Relaxed structures: BaCdS2

Films of BaCdS2 with (001) faces were cut to different thicknesses. Each has the bulk's composition, and bare surfaces. The in-plane lattice was held at the bulk's, and all atoms relaxed.

BaCdS2 (Pnma), relaxed in LDA (SIESTA):
{"group": "Pnma", "cell": {"a": 7.105, "b": 4.147, "c": 13.617}, "sites": [["Ba", "4c", 0.1232, 0.25, 0.8568], ["Cd", "4c", 0.0953, 0.75, 0.6049], ["S", "4c", 0.1228, 0.25, 0.2514], ["S", "4c", 0.2288, 0.25, 0.5216]]}

The (001) surface of BaCdS2 (Pnma), 6.9 Å film, relaxed in PBEsol (our DFT code):
8
Lattice="7.1716 0 0 0 4.1561 0 0 0 19.2514" pbc="T T F"
S 1.792 3.117 6.578
Cd 2.517 1.039 7.633
Ba 6.549 3.117 8.363
S 4.481 1.039 9.21
S 0.895 1.039 10.041
Ba 2.964 3.117 10.888
Cd 6.103 1.039 11.618
S 5.378 3.117 12.673

The (001) surface of BaCdS2 (Pnma), 6.9 Å film, relaxed in LDA (SIESTA):
8
Lattice="7.1036 0 0 0 4.1486 0 0 0 19.2514" pbc="T T F"
S 1.802 3.111 6.575
Cd 2.476 1.037 7.675
Ba 6.472 3.111 8.331
S 4.443 1.037 9.253
S 0.892 1.037 9.999
Ba 2.92 3.111 10.92
Cd 6.028 1.037 11.577
S 5.354 3.111 12.677

The (001) surface of BaCdS2 (Pnma), 13.8 Å film, relaxed in PBEsol (our DFT code):
16
Lattice="7.1716 0 0 0 4.1561 0 0 0 26.1375" pbc="T T F"
S 1.654 3.117 6.57
Cd 2.313 1.039 7.677
Ba 6.24 3.117 8.193
S 4.25 1.039 9.327
S 0.6 1.039 9.841
Ba 2.574 3.117 11.055
Cd 5.934 1.039 11.495
S 5.278 3.117 12.731
S 1.893 1.039 13.407
Cd 1.237 3.117 14.642
Ba 4.598 1.039 15.083
S 6.572 3.117 16.296
S 2.922 3.117 16.811
Ba 0.931 1.039 17.945
Cd 4.858 3.117 18.46
S 5.517 1.039 19.568

The (001) surface of BaCdS2 (Pnma), 13.8 Å film, relaxed in LDA (SIESTA):
16
Lattice="7.1036 0 0 0 4.1486 0 0 0 26.1375" pbc="T T F"
S 1.937 3.111 6.642
Cd 2.597 1.037 7.755
Ba 6.388 3.111 8.196
S 4.489 1.037 9.439
S 0.813 1.037 9.817
Ba 2.775 3.111 11.022
Cd 6.3 1.037 11.691
S 5.399 3.111 12.83
S 1.705 1.037 13.308
Cd 0.804 3.111 14.447
Ba 4.328 1.037 15.115
S 6.291 3.111 16.321
S 2.614 3.111 16.698
Ba 0.716 1.037 17.941
Cd 4.506 3.111 18.382
S 5.166 1.037 19.496

The (001) surface of BaCdS2 (Pnma), 20.7 Å film, relaxed in PBEsol (our DFT code):
24
Lattice="7.1716 0 0 0 4.1561 0 0 0 33.0236" pbc="T T F"
S 1.801 3.117 6.553
Cd 2.533 1.039 7.618
Ba 6.377 3.117 8.161
S 4.419 1.039 9.295
S 0.753 1.039 9.79
Ba 2.764 3.117 10.929
Cd 6.424 1.039 11.732
S 5.386 3.117 12.736
S 1.674 1.039 13.355
Cd 0.967 3.117 14.606
Ba 4.522 1.039 15.008
S 6.406 3.117 16.405
S 2.82 3.117 16.619
Ba 0.936 1.039 18.016
Cd 4.553 3.117 18.418
S 5.26 1.039 19.669
S 1.8 3.117 20.288
Cd 2.838 1.039 21.292
Ba 6.35 3.117 22.094
S 4.339 1.039 23.234
S 0.833 1.039 23.729
Ba 2.792 3.117 24.862
Cd 6.118 1.039 25.406
S 5.387 3.117 26.47

The (001) surface of BaCdS2 (Pnma), 20.7 Å film, relaxed in LDA (SIESTA):
24
Lattice="7.1036 0 0 0 4.1486 0 0 0 33.0236" pbc="T T F"
S 1.926 3.111 6.666
Cd 2.601 1.037 7.771
Ba 6.372 3.111 8.221
S 4.477 1.037 9.473
S 0.811 1.037 9.827
Ba 2.753 3.111 11.054
Cd 6.34 1.037 11.727
S 5.394 3.111 12.832
S 1.619 1.037 13.367
Cd 0.716 3.111 14.531
Ba 4.381 1.037 15.064
S 6.219 3.111 16.452
S 2.667 3.111 16.572
Ba 0.829 1.037 17.959
Cd 4.267 3.111 18.492
S 5.171 1.037 19.657
S 1.842 3.111 20.191
Cd 2.788 1.037 21.297
Ba 6.305 3.111 21.969
S 4.363 1.037 23.197
S 0.925 1.037 23.55
Ba 2.82 3.111 24.802
Cd 6.153 1.037 25.252
S 5.478 3.111 26.358
